Relaxed structures: Mn4Ir7Ge6

In Mn4Ir7Ge6, one Mn atom in 8 was replaced by Mg, Fe or Re. All runs used one cell of 34 atoms, in which the atoms and the lattice relaxed.

Mn4Ir7Ge6 (Im-3m), spin-polarized, not the ground state, relaxed in r2SCAN:
{"group": "Im-3m", "cell": {"a": 8.038}, "sites": [["Ge", "12e", 0, 0, 0.3069], ["Ir", "2a", 0, 0, 0], ["Ir", "12d", 0, 0.25, 0.5], ["Mn", "8c", 0.25, 0.25, 0.25]]}

Mn4Ir7Ge6 (Im-3m), spin-polarized, not the ground state, relaxed in PBEsol:
{"group": "Im-3m", "cell": {"a": 7.964}, "sites": [["Ge", "12e", 0, 0, 0.3057], ["Ir", "2a", 0, 0, 0], ["Ir", "12d", 0, 0.25, 0.5], ["Mn", "8c", 0.25, 0.25, 0.25]]}

Mg substituting for Mn in Mn4Ir7Ge6 (Im-3m), 1 in 8, spin-polarized, not the ground state, relaxed in r2SCAN:
{"group": "R-3m", "cell": {"a": 11.394, "c": 13.89}, "sites": [["Ge", "18h", 0.102, 0.2039, 0.6482], ["Ge", "18h", 0.1032, 0.2064, 0.1479], ["Ir", "6c", 0, 0, 0.2489], ["Ir", "18f", 0, 0.2522, 0], ["Ir", "18g", 0, 0.2491, 0.5], ["Mg", "3a", 0, 0, 0], ["Mn", "3b", 0, 0, 0.5], ["Mn", "9d", 0, 0.5, 0.5], ["Mn", "9e", 0, 0.5, 0]]}

Mg substituting for Mn in Mn4Ir7Ge6 (Im-3m), 1 in 8, spin-polarized, not the ground state, relaxed in PBEsol:
{"group": "R-3m", "cell": {"a": 11.302, "c": 13.766}, "sites": [["Ge", "18h", 0.1014, 0.2028, 0.649], ["Ge", "18h", 0.1032, 0.2064, 0.1481], ["Ir", "6c", 0, 0, 0.2481], ["Ir", "18f", 0, 0.2537, 0], ["Ir", "18g", 0, 0.2483, 0.5], ["Mg", "3a", 0, 0, 0], ["Mn", "3b", 0, 0, 0.5], ["Mn", "9d", 0, 0.5, 0.5], ["Mn", "9e", 0, 0.5, 0]]}

Fe substituting for Mn in Mn4Ir7Ge6 (Im-3m), 1 in 8, spin-polarized, not the ground state, relaxed in r2SCAN:
{"group": "R-3m", "cell": {"a": 11.361, "c": 13.914}, "sites": [["Fe", "3b", 0, 0, 0.5], ["Ge", "18h", 0.1021, 0.2043, 0.6485], ["Ge", "18h", 0.1027, 0.2054, 0.147], ["Ir", "6c", 0, 0, 0.2494], ["Ir", "18f", 0, 0.2509, 0], ["Ir", "18g", 0, 0.2467, 0.5], ["Mn", "3a", 0, 0, 0], ["Mn", "9d", 0, 0.5, 0.5], ["Mn", "9e", 0, 0.5, 0]]}

Fe substituting for Mn in Mn4Ir7Ge6 (Im-3m), 1 in 8, spin-polarized, not the ground state, relaxed in PBEsol:
{"group": "R-3m", "cell": {"a": 11.244, "c": 13.806}, "sites": [["Fe", "3a", 0, 0, 0], ["Ge", "18h", 0.1016, 0.2033, 0.1486], ["Ge", "18h", 0.1021, 0.2043, 0.6475], ["Ir", "6c", 0, 0, 0.2509], ["Ir", "18f", 0, 0.248, 0], ["Ir", "18g", 0, 0.2509, 0.5], ["Mn", "3b", 0, 0, 0.5], ["Mn", "9d", 0, 0.5, 0.5], ["Mn", "9e", 0, 0.5, 0]]}

Re substituting for Mn in Mn4Ir7Ge6 (Im-3m), 1 in 8, spin-polarized, not the ground state, relaxed in r2SCAN:
34
Lattice="-0.0003 -0.0003 8.0366 -8.0364 0.0005 0.0003 0.0005 -8.0364 0.0003" pbc="T T T"
Ir -8 -7.996 0.041
Ge -2.476 -8.029 0.008
Ge -8.034 -2.471 0.008
Ir -4.074 -6.013 0.053
Ir -6.018 -4.069 0.053
Ir -2.014 -4.014 0.054
Ir -4.019 -2.01 0.054
Ge -4.024 -4.02 1.604
Re -6.321 -6.316 1.721
Ir -4.075 -7.984 2.023
Mn -2.03 -6.019 2.017
Ir -7.988 -4.071 2.023
Mn -6.024 -2.025 2.017
Mn -2.039 -2.035 2.05
Ge -0.068 -0.063 2.497
Ir -6.018 -7.984 3.968
Ir -2.014 -7.982 4.022
Ge -4.024 -6.432 4.017
Ir -7.988 -6.013 3.968
Ge -6.437 -4.019 4.017
Ge -1.504 -4.001 4.036
Ir -7.987 -2.01 4.022
Ge -4.006 -1.499 4.036
Ir -3.972 -3.967 4.069
Ge -8.034 -8.029 5.566
Ir -4.018 -7.982 6.027
Mn -6.023 -6.018 6.01
Mn -2.039 -5.986 6.002
Ir -7.987 -4.013 6.027
Mn -5.991 -2.035 6.002
Mn -2.026 -2.022 6.014
Ge -4.005 -4.001 6.537
Ge -0.068 -5.54 7.972
Ge -5.545 -0.063 7.972

Re substituting for Mn in Mn4Ir7Ge6 (Im-3m), 1 in 8, spin-polarized, not the ground state, relaxed in PBEsol:
34
Lattice="-0.0043 -0.0043 7.9616 -7.9617 0.0043 0.0043 0.0043 -7.9617 0.0043" pbc="T T T"
Ir -1.995 -3.957 0.046
Ir -3.961 -1.991 0.046
Ir -7.9 -7.896 0.07
Ir -4.007 -5.952 0.051
Ir -5.956 -4.003 0.051
Ge -3.993 -3.988 1.603
Re -6.276 -6.271 1.695
Ir -4.007 -7.915 2.014
Mn -1.997 -5.979 1.986
Ir -7.92 -4.003 2.014
Mn -5.984 -1.992 1.986
Mn -2.02 -2.016 2.043
Ge -0.073 -0.068 2.489
Ir -5.957 -7.915 3.963
Ir -1.995 -7.92 4.009
Ge -3.993 -6.363 3.977
Ir -7.92 -5.952 3.963
Ge -6.368 -3.988 3.977
Ge -1.505 -3.978 3.988
Ir -3.934 -3.929 4.037
Ir -7.925 -1.991 4.009
Ge -3.983 -1.501 3.988
Ge -0.01 -0.006 5.547
Mn -2.042 -2.037 5.929
Ir -3.961 -7.92 5.975
Mn -5.984 -5.979 5.973
Mn -2.02 -5.923 5.95
Ir -7.925 -3.957 5.975
Mn -5.928 -2.015 5.95
Ge -3.983 -3.978 6.465
Ge -0.073 -5.477 7.898
Ge -5.481 -0.068 7.898
Ge -0.01 -2.419 7.96
Ge -2.424 -0.006 7.96
